Relaxed structures: Rn

Hydrostatic pressure was applied to Rn. The atoms and the lattice relaxed at each pressure.

Rn (Im-3m), relaxed in LDA+SOC (VASP):
{"group": "Im-3m", "cell": {"a": 4.815}, "sites": [["Rn", "2a", 0, 0, 0]]}

Rn (Im-3m), at 1.5 GPa, relaxed in HSE06+D3 (VASP):
{"group": "Im-3m", "cell": {"a": 4.825}, "sites": [["Rn", "2a", 0, 0, 0]]}

Rn (Im-3m), at 1.5 GPa, relaxed in rVV10 (Quantum ESPRESSO):
{"group": "Im-3m", "cell": {"a": 4.694}, "sites": [["Rn", "2a", 0, 0, 0]]}

Rn (Im-3m), at 1.5 GPa, relaxed in r2SCAN+D3(BJ) (our DFT code):
{"group": "Im-3m", "cell": {"a": 4.764}, "sites": [["Rn", "2a", 0, 0, 0]]}

Rn (Im-3m), at 1.5 GPa, relaxed in LDA+SOC (VASP):
{"group": "Im-3m", "cell": {"a": 4.59}, "sites": [["Rn", "2a", 0, 0, 0]]}

Rn (Im-3m), at 3 GPa, relaxed in HSE06+D3 (VASP):
{"group": "Im-3m", "cell": {"a": 4.637}, "sites": [["Rn", "2a", 0, 0, 0]]}

Rn (Im-3m), at 3 GPa, relaxed in rVV10 (Quantum ESPRESSO):
{"group": "Im-3m", "cell": {"a": 4.568}, "sites": [["Rn", "2a", 0, 0, 0]]}

Rn (Im-3m), at 3 GPa, relaxed in r2SCAN+D3(BJ) (our DFT code):
{"group": "Im-3m", "cell": {"a": 4.608}, "sites": [["Rn", "2a", 0, 0, 0]]}

Rn (Im-3m), at 3 GPa, relaxed in LDA+SOC (VASP):
{"group": "Im-3m", "cell": {"a": 4.47}, "sites": [["Rn", "2a", 0, 0, 0]]}

Rn (Im-3m), at 6 GPa, relaxed in HSE06+D3 (VASP):
{"group": "Im-3m", "cell": {"a": 4.429}, "sites": [["Rn", "2a", 0, 0, 0]]}

Rn (Im-3m), at 6 GPa, relaxed in rVV10 (Quantum ESPRESSO):
{"group": "Im-3m", "cell": {"a": 4.411}, "sites": [["Rn", "2a", 0, 0, 0]]}

Rn (Im-3m), at 6 GPa, relaxed in r2SCAN+D3(BJ) (our DFT code):
{"group": "Im-3m", "cell": {"a": 4.427}, "sites": [["Rn", "2a", 0, 0, 0]]}

Rn (Im-3m), at 6 GPa, relaxed in LDA+SOC (VASP):
{"group": "Im-3m", "cell": {"a": 4.318}, "sites": [["Rn", "2a", 0, 0, 0]]}
